Relaxed structures: Sr2HfTiO6

In Sr2HfTiO6, one Hf atom in 4 was replaced by Nb or Bi. All runs used one cell of 40 atoms, in which the atoms and the lattice relaxed.

Nb substituting for Hf in Sr2HfTiO6 (I4/m), 1 in 4, spin-polarized, relaxed in PBEsol:
{"group": "I4/m", "cell": {"a": 7.906, "c": 16.063}, "sites": [["Hf", "2b", 0, 0, 0.5], ["Hf", "4d", 0, 0.5, 0.25], ["Nb", "2a", 0, 0, 0], ["O", "4e", 0, 0, 0.1244], ["O", "4e", 0, 0, 0.3714], ["O", "8g", 0, 0.5, 0.1218], ["O", "8h", 0.0369, 0.75, 0], ["O", "8h", 0.0392, 0.7429, 0.5], ["O", "16i", 0.0447, 0.243, 0.2488], ["Sr", "16i", 0.2496, 0.75, 0.1249], ["Ti", "4c", 0, 0.5, 0], ["Ti", "4e", 0, 0, 0.2501]]}

Bi substituting for Hf in Sr2HfTiO6 (I4/m), 1 in 4, spin-polarized, relaxed in PBEsol:
{"group": "I4/m", "cell": {"a": 7.951, "c": 16.243}, "sites": [["Bi", "2a", 0, 0, 0], ["Hf", "2b", 0, 0, 0.5], ["Hf", "4d", 0, 0.5, 0.25], ["O", "4e", 0, 0, 0.134], ["O", "4e", 0, 0, 0.373], ["O", "8g", 0, 0.5, 0.1222], ["O", "8h", 0.0521, 0.7436, 0.5], ["O", "8h", 0.0607, 0.7341, 0], ["O", "16i", 0.0419, 0.2435, 0.2525], ["Sr", "16i", 0.2458, 0.7513, 0.3731], ["Ti", "4c", 0, 0.5, 0], ["Ti", "4e", 0, 0, 0.2517]]}
